Crystal record: InAl2Ga3Te3Se3 (Cm)

This crystal was built from InGa5Te3Se3 (Cm; itself made from GaTe by substitution) by replacing 40% of the Ga by Al in an ordered pattern.

VASP relaxed the cell in r2SCAN+D3(BJ), with PBE PAW potentials (Al, Ga_d, Se, In_d, Te), a 450 eV cutoff, Gaussian smearing of 0.02 eV. That geometry also served for the hybrid HSE06+D3(BJ) (VASP).

Computing times, on virtual CPUs of a shared Intel Xeon server
Method | k-points | One run
r2SCAN+D3(BJ) (VASP) | 6×6×2 | not given
r2SCAN+D3(BJ) (GPAW) | 6×6×2 | 19 min on 8 CPUs
MS1 (VASP) | 6×6×2 | not given
M08-SO (VASP) | 3×3×1 | not given
HSE06+D3(BJ) (VASP) | 3×3×1 | not given
One run is the wall time to compute the 12-atom cell from scratch, at fixed geometry with those k-points, plus any analysis of its bands, orbitals and charges, which differs between methods.

Spin-orbit coupling is left out of the properties listed below, though the crystal holds Te.

Monoclinic, Cm (No. 8), with a = 17.290 Å, b = 3.954 Å, c = 10.436 Å, β = 104.4°
Ga 2a (0.1371, 0, 0.4154), 2a (0.2448, 0, 0.3057), 2a (0.7518, 0, 0.6876)
Al 2a (0.8649, 0, 0.5833), 2a (0.5795, 0, 0.0989)
Se 2a (0.1604, 0, 0.0731), 2a (0.5522, 0, 0.3174), 2a (0.4471, 0, 0.6624)
In 2a (0.4400, 0, 0.9211)
Te 2a (0.8278, 0, 0.9430), 2a (0.1465, 0, 0.6690), 2a (0.8479, 0, 0.3233)

Method | Band gap (eV) | Formation energy (eV/atom) | Volume per atom (Å³) | Harmonic-mean electron mass (m_e)
r2SCAN+D3(BJ) | 1.38 | −0.566 | 28.80 | 0.256
HSE06+D3(BJ) | 1.76 | n/a | n/a | n/a

In r2SCAN+D3(BJ) the gap is direct; the valence edge is mainly Te p and Se p. M08-SO typically makes a semiconductor's gap 1.7 eV too wide. The hybrid M08-SO in the program VASP disagrees on the band gap, giving 3.57 eV. The machine-learned potential PET-OMAD-S+D3(BJ) disagrees on the volume per atom, giving 26.06 Å³.

At 0 K, the machine-learned potential PET-OMAD-S+D3(BJ) finds no imaginary vibration in a supercell of 24 atoms. Its r2SCAN+D3(BJ) energy of mixing from InGa5Te3Se3 and InAl5Te3Se3 in the Cm structure is −22 meV/atom.